Orthorhombic YMn2GeC from first principles

The starting structure is that of YRe2SiC (Cmcm), with Re replaced by Mn and Si replaced by Ge.

Structure relaxed by PBEsol in a DFT program. Also run on that structure: r2SCAN. Relaxed separately: the machine-learned potential PET-OMat-S.

Computing times, on virtual CPUs of a shared Intel Xeon (Granite Rapids) server
Method | k-points | One run
PBEsol | 10×10×5 | 46 s on 12 CPUs
r2SCAN | 10×10×5 | 2.1 min on 4 CPUs
PET-OMat-S | n/a | under 1 s on 1 CPU
One run is the wall time to compute the 10-atom cell from scratch, at fixed geometry with those k-points, plus any analysis of its bands, orbitals and charges, which differs between methods.

The density of states is a broadened average over interpolated bands, and can be 20% or more from the value at the Fermi level itself. The formation energy's elemental references include diamond-cubic C and antiferromagnetic fcc Mn. Bulk YMn2GeC was computed with parallel spins. At its relaxed geometry under PBEsol, the lower of two antiparallel starts ends about 30 meV per magnetic atom higher, and no other order was tried.

The crystal is orthorhombic (Cmcm). Its primitive cell in extended XYZ format, in Å:
10
Lattice="1.8527 -5.2652 0 1.8527 5.2652 0 0 0 7.0394" pbc="T T T"
C 0 0 3.52
C 0 0 0
Mn 1.853 -3.514 3.956
Mn 1.853 3.514 3.083
Mn 1.853 3.514 0.436
Mn 1.853 -3.514 6.603
Ge 1.853 2.506 5.28
Ge 1.853 -2.506 1.76
Y 1.853 -0.438 5.28
Y 1.853 0.438 1.76

At 0 K, PBEsol finds no imaginary vibration at the zone centre.

Property | PBEsol | PET-OMat-S | r2SCAN
Formation energy (eV/atom) | −0.476 | −0.465 | n/a
Spin moment per atom (μB) | 0.52 | n/a | 0.71
Volume per atom (Å³) | 13.73 | 14.30 | n/a
Bulk modulus (GPa) | 157 | 135 | n/a
Density of states at E_F (states/eV per atom) | 0.59 | n/a | 0.41
Shear modulus (GPa) | 81 | 70 | n/a
Highest phonon at Γ (cm⁻¹) | 738 | 704 | n/a

It has no band gap in PBEsol, and the states at the Fermi level are mainly Mn d.